Relaxed structures: MgZnO2

One point defect at a time was put into MgZnO2: O vacancy (site 3 of 8); O vacancy (site 5 of 8); Zn vacancy (site 1 of 4). The perfect cell has 32 atoms. Its lattice was held, and the atoms relaxed.

A neutral O vacancy (site 3 of 8) in MgZnO2 (Cm), 32-atom cell, relaxed in r2SCAN:
31
Lattice="-1.4466 3.2638 5.4237 1.4466 3.2638 -5.4237 -10.6757 1.6319 0.0226" pbc="T T T"
Zn -1.525 3.282 -4.276
O 0.413 3.267 -3.789
Zn -4.579 3.483 -3.07
Mg -7.258 4.899 -2.994
O -2.616 3.284 -2.645
Zn -10.187 4.892 -1.793
Mg -2.298 1.632 -1.646
Mg -2.249 4.895 -1.599
O -8.234 4.896 -1.295
O -0.375 1.634 -1.099
O -0.343 4.894 -1.077
Mg -5.219 1.631 -0.442
Mg -5.217 4.897 -0.256
Zn -7.941 3.256 -0.212
Zn -7.948 6.537 -0.211
O -3.3 1.629 0.051
O -3.29 4.898 0.079
O -6.035 3.243 0.338
O -6.04 6.548 0.337
Mg -0.273 1.639 0.866
Mg -0.268 4.889 0.886
Zn -2.985 3.245 1.145
O -9.04 3.271 1.422
O -9.036 6.523 1.431
O -1.056 3.261 1.631
Zn -6.027 3.042 2.356
Mg -8.621 4.895 2.459
O -4.066 3.243 2.781
O -6.718 4.895 3.001
Zn -11.635 4.899 3.624
O -9.702 4.897 4.123

A neutral O vacancy (site 3 of 8) in MgZnO2 (Cm), 32-atom cell, relaxed in PBEsol:
31
Lattice="-1.4416 3.2688 5.42 1.4416 3.2688 -5.42 -10.6838 1.6344 0.0107" pbc="T T T"
Zn -1.529 3.286 -4.282
O 0.401 3.272 -3.785
Zn -4.584 3.475 -3.074
Mg -7.25 4.907 -2.997
O -2.627 3.289 -2.657
Zn -10.192 4.899 -1.803
Mg -2.3 1.634 -1.656
Mg -2.25 4.903 -1.611
O -8.244 4.903 -1.297
O -0.373 1.637 -1.106
O -0.341 4.901 -1.083
Mg -5.225 1.633 -0.435
Mg -5.227 4.904 -0.266
Zn -7.95 3.26 -0.22
Zn -7.957 6.548 -0.22
O -3.298 1.632 0.05
O -3.292 4.906 0.073
O -6.049 3.248 0.34
O -6.054 6.558 0.338
Mg -0.273 1.641 0.865
Mg -0.267 4.897 0.886
Zn -2.982 3.251 1.135
O -9.046 3.275 1.413
O -9.04 6.533 1.422
O -1.06 3.266 1.632
Zn -6.026 3.058 2.35
Mg -8.62 4.902 2.45
O -4.072 3.248 2.765
O -6.714 4.902 2.999
Zn -11.638 4.907 3.61
O -9.709 4.904 4.116

A neutral O vacancy (site 5 of 8) in MgZnO2 (Cm), 32-atom cell, relaxed in r2SCAN:
31
Lattice="-1.4466 3.2638 5.4237 1.4466 3.2638 -5.4237 -10.6757 1.6319 0.0226" pbc="T T T"
Zn -1.498 3.254 -4.309
O 0.407 3.245 -3.759
Zn -4.522 3.272 -3.177
Mg -7.238 4.885 -2.926
O -2.59 3.27 -2.668
O -5.334 4.893 -2.392
Mg -2.291 1.634 -1.662
Zn 0.404 3.057 -1.733
Mg -2.211 4.895 -1.629
O -8.305 4.88 -1.269
O -0.309 4.895 -1.103
Mg -5.219 1.63 -0.417
Mg -5.225 4.897 -0.425
Zn -7.965 3.263 -0.187
Zn -8.001 6.528 -0.225
O -3.269 1.632 0.035
O -3.293 4.897 0.03
O -6.03 3.262 0.301
O -6.049 6.529 0.285
Mg -0.238 4.894 0.87
Mg -10.926 3.266 1.039
Zn -2.949 3.275 1.114
O -9.023 3.266 1.478
O -9.023 6.525 1.455
O -1.044 3.283 1.664
Zn -5.965 3.256 2.264
Mg -8.67 4.906 2.501
O -4.033 3.259 2.761
O -6.759 4.898 3.038
Zn -1.041 3.468 3.689
O -9.749 4.91 4.152

A neutral O vacancy (site 5 of 8) in MgZnO2 (Cm), 32-atom cell, relaxed in PBEsol:
31
Lattice="-1.4416 3.2688 5.42 1.4416 3.2688 -5.42 -10.6838 1.6344 0.0107" pbc="T T T"
Zn -1.5 3.258 -4.314
O 0.4 3.25 -3.753
Zn -4.529 3.276 -3.175
Mg -7.243 4.894 -2.935
O -2.598 3.275 -2.68
O -5.335 4.901 -2.394
Mg -2.281 1.637 -1.671
Zn 0.408 3.077 -1.735
Mg -2.215 4.902 -1.64
O -8.317 4.889 -1.272
O -0.31 4.903 -1.108
Mg -5.22 1.633 -0.412
Mg -5.231 4.904 -0.42
Zn -7.976 3.267 -0.195
Zn -8.006 6.538 -0.229
O -3.262 1.634 0.034
O -3.293 4.904 0.029
O -6.046 3.267 0.299
O -6.062 6.539 0.284
Mg -0.24 4.902 0.869
Mg -10.94 3.27 1.007
Zn -2.946 3.281 1.106
O -9.03 6.535 1.445
O -9.035 3.271 1.463
O -1.047 3.288 1.667
Zn -5.966 3.262 2.261
Mg -8.671 4.912 2.489
O -4.036 3.265 2.746
O -6.757 4.905 3.033
Zn -1.032 3.459 3.683
O -9.757 4.917 4.146

A neutral Zn vacancy (site 1 of 4) in MgZnO2 (Cm), 32-atom cell, spin-polarized, relaxed in r2SCAN:
31
Lattice="-1.4466 3.2638 5.4237 1.4466 3.2638 -5.4237 -10.6757 1.6319 0.0226" pbc="T T T"
Zn -1.581 3.272 -4.309
O 0.347 3.278 -3.792
Zn -4.498 3.264 -3.167
Mg -7.141 4.934 -2.971
O -2.58 3.265 -2.617
O -5.289 4.903 -2.377
Zn 0.451 3.268 -1.821
Mg -2.264 1.633 -1.602
Mg -2.258 4.893 -1.602
O -8.314 4.707 -1.407
O -0.367 1.628 -1.065
O -0.35 4.894 -1.059
Mg -5.25 1.63 -0.416
Mg -5.233 4.897 -0.41
Zn -7.944 3.269 -0.178
O -3.322 1.645 0.05
O -3.3 4.882 0.06
O -6.045 3.266 0.317
O -5.902 6.525 0.357
Mg -0.276 1.627 0.897
Mg -0.309 4.899 0.914
Zn -2.979 3.255 1.127
O -9.036 3.265 1.436
O -1.07 3.248 1.644
O -9.164 6.535 1.664
Zn -5.912 3.265 2.281
Mg -8.596 4.866 2.448
O -4.014 3.261 2.797
O -6.742 4.89 3.041
Zn -0.981 3.253 3.617
O -9.748 5.08 4.03

A neutral Zn vacancy (site 1 of 4) in MgZnO2 (Cm), 32-atom cell, spin-polarized, relaxed in PBEsol:
31
Lattice="-1.4416 3.2688 5.42 1.4416 3.2688 -5.42 -10.6838 1.6344 0.0107" pbc="T T T"
Zn -1.576 3.275 -4.311
O 0.339 3.282 -3.783
Zn -4.509 3.269 -3.156
Mg -7.159 4.931 -2.984
O -2.595 3.269 -2.629
O -5.294 4.91 -2.379
Zn 0.477 3.277 -1.809
Mg -2.266 1.632 -1.614
Mg -2.266 4.904 -1.613
O -8.319 4.736 -1.399
O -0.364 1.63 -1.075
O -0.356 4.901 -1.071
Mg -5.26 1.643 -0.416
Mg -5.245 4.896 -0.41
Zn -7.976 3.273 -0.217
O -3.322 1.649 0.052
O -3.306 4.888 0.061
O -6.074 3.272 0.313
O -5.886 6.537 0.372
Mg -0.274 1.629 0.897
Mg -0.291 4.907 0.916
Zn -2.972 3.262 1.126
O -9.039 3.27 1.417
O -1.073 3.253 1.65
O -9.156 6.545 1.627
Zn -5.929 3.271 2.271
Mg -8.609 4.883 2.433
O -4.029 3.267 2.778
O -6.742 4.899 3.035
Zn -11.634 4.888 3.637
O -9.749 5.063 4.036
